Ga5Al3NSb7 (Pmm2)

Ga5Al3NSb7 was modelled from Ga5Al3AsSb7 (Pmm2; itself made from GaSb by substitution) by replacing As by N.

How was it computed?
We optimised the atoms and lattice with plane-wave r2SCAN in VASP, keeping the symmetry. For comparison we relaxed it with PBEsol (Quantum ESPRESSO) and the machine-learned potential PET-OMAD-S.

Computing times, on virtual CPUs of a shared Intel Xeon server
Method | k-points | One run
r2SCAN (VASP) | 8×4×3 | not given
PBEsol (Quantum ESPRESSO) | 8×4×3 | 9 min on 16 CPUs
HSE06 (VASP) | 8×4×4 | not given
PET-OMAD-S | n/a | under 1 s on 1 CPU
One run is the wall time to compute the 16-atom cell from scratch, at fixed geometry with those k-points, plus any analysis of its bands, orbitals and charges, which differs between methods. HSE06 (VASP) takes its exact exchange from every second k-point along each axis.

A machine-learned potential finds that this structure, once disturbed, distorts and gains at least 35 meV per atom. The density of states is a broadened average over interpolated bands, and can be 20% or more from the value at the Fermi level itself.

What does the calculation predict?
Formation energy (eV/atom): r2SCAN gives −0.142, PBEsol gives −0.052, PET-OMAD-S gives −0.062
Volume per atom (Å³): r2SCAN gives 26.24, PBEsol gives 25.78, PET-OMAD-S gives 25.75
Density of states within 0.4 eV of E_F (states/eV per atom): r2SCAN gives 0.11, PBEsol gives 0.17

It has no band gap in r2SCAN. It has none in HSE06 either.

What is known of its stability?
At 0 K, PET-OMAD-S finds it unstable, with imaginary vibration at the zone centre (down to 165i cm⁻¹).

Where are the atoms?
data_Ga5Al3NSb7
_symmetry_space_group_name_H-M 'Pmm2'
_symmetry_Int_Tables_number 25
_cell_length_a 4.204
_cell_length_b 8.505
_cell_length_c 11.744
_cell_angle_alpha 90
_cell_angle_beta 90
_cell_angle_gamma 90
loop_
_atom_site_label
_atom_site_fract_x
_atom_site_fract_y
_atom_site_fract_z
Al1 0.5 0.5 0.2321
Al2 0.5 0.5 0.7522
Al3 0.5 0 0.7991
Ga1 0 0.1969 0.9719
Ga2 0 0.2438 0.5091
Ga3 0.5 0 0.2478
N1 0 0 0.874
Sb1 0.5 0.2339 0.1065
Sb2 0 0.5 0.375
Sb3 0.5 0.2348 0.6431
Sb4 0 0.5 0.8823
Sb5 0 0 0.3763